YZn3InO6 (R3m)

This crystal was modelled from ScZn3InO6 (R3m; itself made from Zn3InGaO6 by substitution) by replacing Sc by Y.

We optimised the atoms and lattice with plane-wave r2SCAN in our DFT code, keeping the symmetry. We then ran the hybrid HSE06 (our DFT code) on the result. For comparison we relaxed it with PBEsol (our DFT code).

Computing times, on virtual CPUs of a shared AMD EPYC server
Method | k-points | One run
r2SCAN (our DFT code) | 9×9×9 | 2.6 min on 1 CPU
PBEsol (our DFT code) | 9×9×9 | 1.7 min on 1 CPU
r2SCAN-L (VASP) | 9×9×9 | not given
HSE06 (our DFT code) | 5×5×5 | 78 s on 2 CPUs
PBE0 (our DFT code) | 5×5×5 | 84 s on 2 CPUs
One run is the wall time to compute the 11-atom cell from scratch, at fixed geometry with those k-points, plus any analysis of its bands, orbitals and charges, which differs between methods.

A machine-learned potential finds that this structure, once disturbed, distorts and gains at least 69 meV per atom.

Trigonal, R3m (No. 160, hexagonal axes), with a = 3.470 Å, c = 41.982 Å
O 3a (0, 0, 0.9177), 3a (0, 0, 0.0828), 3a (0, 0, 0.1925), 3a (0, 0, 0.8088), 3a (0, 0, 0.6891), 3a (0, 0, 0.3083)
Y 3a (0, 0, 0.1367)
Zn 3a (0, 0, 0.2611), 3a (0, 0, 0.7346), 3a (0, 0, 0.8707)
In 3a (0, 0, 0.9976)

At 0 K, r2SCAN finds no imaginary vibration at the zone centre, though the machine-learned potential SevenNet-l3i5+D3(BJ) finds it unstable, with imaginary vibration in a supercell of 44 atoms (down to 64i cm⁻¹).

Property | r2SCAN | HSE06 | PBEsol
Band gap (eV) | 1.31 | 2.44 | 0.80
Formation energy (eV/atom) | −2.003 | n/a | −1.829
Volume per atom (Å³) | 13.26 | n/a | 13.19
Mean static permittivity | 14.8 | n/a | n/a
Bulk modulus (GPa) | n/a | n/a | 124

In r2SCAN the gap is direct; the valence edge is mainly O p and Zn d; the conduction edge is mainly Zn s and O s. PBE0 typically makes a semiconductor's gap 0.5 eV too wide. The hybrid PBE0 in our DFT code disagrees on the band gap, giving 3.13 eV.